Computed properties of K2FeNiCl6 (C2)

This crystal was built from KFeCl3 (C2/m) by replacing 50% of the Fe by Ni in an ordered pattern.

We optimised the atoms and lattice with plane-wave PBEsol in our DFT code, keeping the symmetry. We then ran the hybrid HSE06 (Quantum ESPRESSO) on the result. For comparison we relaxed it with the machine-learned potential SevenNet-0.

Computing times, on virtual CPUs of a shared AMD EPYC server
Method | k-points | One run
PBEsol (our DFT code) | 4×4×5 | not given
r2SCAN (Quantum ESPRESSO) | 4×4×5 | 10 min on 16 CPUs
HSE06 (Quantum ESPRESSO) | 2×2×3 | 14 min on 16 CPUs
M06-SX (VASP) | 2×2×3 | not given
SevenNet-0 | n/a | under 1 s on 1 CPU
One run is the wall time to compute the 10-atom cell from scratch, at fixed geometry with those k-points, plus any analysis of its bands, orbitals and charges, which differs between methods.

A machine-learned potential finds that this structure, once disturbed, distorts and gains at least 6 meV per atom. Bulk K2FeNiCl6 was computed with parallel spins. At its relaxed geometry under PBEsol, the lower of two antiparallel starts ends within 15 meV per magnetic atom, so the true order is left open.

The crystal is monoclinic, C2 (No. 5), with a = 11.695 Å, b = 8.997 Å, c = 4.991 Å, β = 92.9°. Its sites are Cl 4c (0.3918, 0.000, 0.239), 4c (0.1241, 0.202, 0.218), 4c (0.1201, 0.789, 0.247); K 4c (0.1897, 0.009, 0.739); Ni 2a (0, 0.349, 0); Fe 2a (0, 0.652, 0). K has 8 Cl at 3.08 to 3.53 Å.

Property | PBEsol | HSE06 | SevenNet-0
Band gap (eV) | 0.17 | 2.15 | n/a
Formation energy (eV/atom) | −1.186 | n/a | −1.243
Spin moment per atom (μB) | 0.60 | 0.60 | n/a
Volume per atom (Å³) | 26.22 | n/a | 28.87
Bulk modulus (GPa) | n/a | n/a | 9

The PBEsol gap is so narrow that the bands may be crossed or inverted. The hybrid M06-SX in the program VASP disagrees on the band gap, giving 3.19 eV. LDA in the program GPAW has no result, as it didn't converge within the allowed steps. PBEsol+DMFT in the program w2dynamics has no result, as it moved more charge than its fixed density allows.

At 0 K, PBEsol finds it unstable, with imaginary vibration at the zone centre (down to 41i cm⁻¹).